Crystal record: CdHg3S2Te2 (Cmm2)

This crystal was derived from CdHg3Se2Te2 (Cmm2; itself made from HgTe by substitution) by replacing Se by S.

Method
Structure relaxed by PBE in the program VASP. Also run on that structure: the hybrid r2SCAN0 (VASP). Relaxed separately: the machine-learned potential MACE-MPA-0.

Computing times, on virtual CPUs of a shared server
Method | k-points | One run
PBE (VASP) | 4×4×4 | 2.2 min on 1 CPU
r2SCAN0 (VASP) | 2×2×2 | 5 min on 1 CPU
MACE-MPA-0 | n/a | under 1 s on 1 CPU
One run is the wall time to compute the 8-atom cell from scratch, at fixed geometry with those k-points, plus any analysis of its bands, orbitals and charges, which differs between methods.

Spin-orbit coupling is left out of the properties listed below, though the crystal holds Hg and Te. The formation energy's elemental references include the S8 molecule.

Structure
Orthorhombic, Cmm2 (No. 35), with a = 8.939 Å, b = 8.940 Å, c = 6.316 Å
S 4d (0.251, 0, 0.248)
Cd 2a (0, 0, 0.042)
Te 4e (0, 0.244, 0.751)
Hg 4c (1/4, 1/4, 0.474), 2b (0, 1/2, 0.012)

Cd has 2 S at 2.60 and 2 Te at 2.85 Å; Hg has 2 S at 2.65 to 2.68 and 2 Te at 2.82 to 2.84 Å.

Properties
Property | Method and value
Band gap (eV) | PBE gives 0.00, r2SCAN0 gives 0.47
Formation energy (eV/atom) | PBE gives −0.211, MACE-MPA-0 gives −0.238
Volume per atom (Å³) | PBE gives 31.55, MACE-MPA-0 gives 31.80

It has no band gap in PBE. In GPAW, PBE gives a formation energy of −0.254 eV/atom. Local-orbital LDA in the program CP2K disagrees on the volume per atom, giving 29.01 Å³. The force field Stillinger-Weber disagrees on the volume per atom, giving 29.08 Å³.

Stability
At 0 K, PBE finds a vibration that is very soft or unstable, though local-orbital LDA in the program CP2K finds no imaginary vibration at the zone centre.